Crystal record: Mg2SnSiSb4 (I-4)

This crystal was derived from Mg2SnSiN4 (I-4; itself made from MgSiN2 by substitution) by replacing N by Sb.

We optimised the atoms and lattice with plane-wave PBEsol in Quantum ESPRESSO, keeping the symmetry. We then ran the hybrid PBE0 (VASP) and SCAN (VASP) on the result. For comparison we relaxed it with the machine-learned potential SevenNet-0.

Computing times, on virtual CPUs of a shared server
Method | k-points | One run
PBEsol (Quantum ESPRESSO) | 6×6×6 | 4.4 min on 8 CPUs
SCAN (VASP) | 6×6×6 | not given
PBE0 (VASP) | 3×3×3 | not given
SevenNet-0 | n/a | under 1 s on 1 CPU
One run is the wall time to compute the 8-atom cell from scratch, at fixed geometry with those k-points, plus any analysis of its bands, orbitals and charges, which differs between methods.

The PBE0 k-mesh misses a band edge, which was reached by a step of 0.31 eV along the PBEsol bands.

Tetragonal, I-4 (No. 82), with a = 6.453 Å, c = 12.330 Å
Sb 8g (0.232, 0.235, 0.3824)
Mg 2a (0, 0, 0), 2c (0, 1/2, 1/4)
Si 2b (0, 0, 1/2)
Sn 2d (1/2, 0, 1/4)

Mg has 4 Sb at 2.80 to 2.83 Å; Si has 4 Sb at 2.58 Å; Sn has 4 Sb at 2.82 Å.

At 0 K, SevenNet-0 finds no imaginary vibration in a supercell of 64 atoms.

Property | Method and value
Band gap (eV) | PBEsol gives 0.66, PBE0 gives 1.92, SCAN gives 0.84
Formation energy (eV/atom) | PBEsol gives −0.058, SevenNet-0 gives −0.100
Volume per atom (Å³) | PBEsol gives 32.09, SevenNet-0 gives 33.62
Bulk modulus (GPa) | SevenNet-0 gives 40

In PBEsol the gap is nearly direct; the valence edge is mainly Sb p; the conduction edge is mainly Sb p and Sn s. Local-orbital rev-vdW-DF2 in the program CP2K has no result, as it failed a test of convergence.